Relaxed structures: Li2NbAsO6

A uniaxial stress strained Li2NbAsO6 along [0001]. Positive strain is tensile. Indices refer to the conventional cell of the ordered crystal (R3). The atoms and the rest of the lattice relaxed, so that the only stress is the imposed one.

Li2NbAsO6 (R3), -1.5% uniaxial strain along [0001], relaxed in PBEsol (VASP):
{"group": "R3", "cell": {"a": 5.055, "c": 13.766}, "sites": [["As", "3a", 0, 0, 0.1519], ["Li", "3a", 0, 0, 0.3645], ["Li", "3a", 0, 0, 0.642], ["Nb", "3a", 0, 0, 0.8544], ["O", "9b", 0.0011, 0.3844, 0.4214], ["O", "9b", 0.0461, 0.6756, 0.9076]]}

Li2NbAsO6 (R3), +1.5% uniaxial strain along [0001], relaxed in PBEsol (VASP):
{"group": "R3", "cell": {"a": 5.045, "c": 14.186}, "sites": [["As", "3a", 0, 0, 0.8474], ["Li", "3a", 0, 0, 0.358], ["Li", "3a", 0, 0, 0.6352], ["Nb", "3a", 0, 0, 0.1473], ["O", "9b", 0.0103, 0.7129, 0.7605], ["O", "9b", 0.0503, 0.3336, 0.9102]]}

Li2NbAsO6 (R3), +3% uniaxial strain along [0001], relaxed in PBEsol (VASP):
{"group": "R3", "cell": {"a": 5.042, "c": 14.395}, "sites": [["As", "3a", 0, 0, 0.153], ["Li", "3a", 0, 0, 0.3656], ["Li", "3a", 0, 0, 0.6415], ["Nb", "3a", 0, 0, 0.8519], ["O", "9b", 0.0462, 0.6775, 0.9054], ["O", "9b", 0.0501, 0.3336, 0.7573]]}

Li2NbAsO6 (R3), +3% uniaxial strain along [0001], relaxed in PBE (CP2K):
{"group": "R3", "cell": {"a": 5.121, "c": 14.719}, "sites": [["As", "3a", 0, 0, 0.1521], ["Li", "3a", 0, 0, 0.3674], ["Li", "3a", 0, 0, 0.6391], ["Nb", "3a", 0, 0, 0.8523], ["O", "9b", 0.0006, 0.3842, 0.4245], ["O", "9b", 0.0468, 0.6806, 0.9052]]}

Li2NbAsO6 (R3), +3% uniaxial strain along [0001], other dimensions held, relaxed in PBEsol (VASP):
{"group": "R3", "cell": {"a": 5.05, "c": 14.395}, "sites": [["As", "3a", 0, 0, 0.1531], ["Li", "3a", 0, 0, 0.3657], ["Li", "3a", 0, 0, 0.6412], ["Nb", "3a", 0, 0, 0.8518], ["O", "9b", 0.0466, 0.6781, 0.9054], ["O", "9b", 0.0504, 0.3337, 0.7574]]}
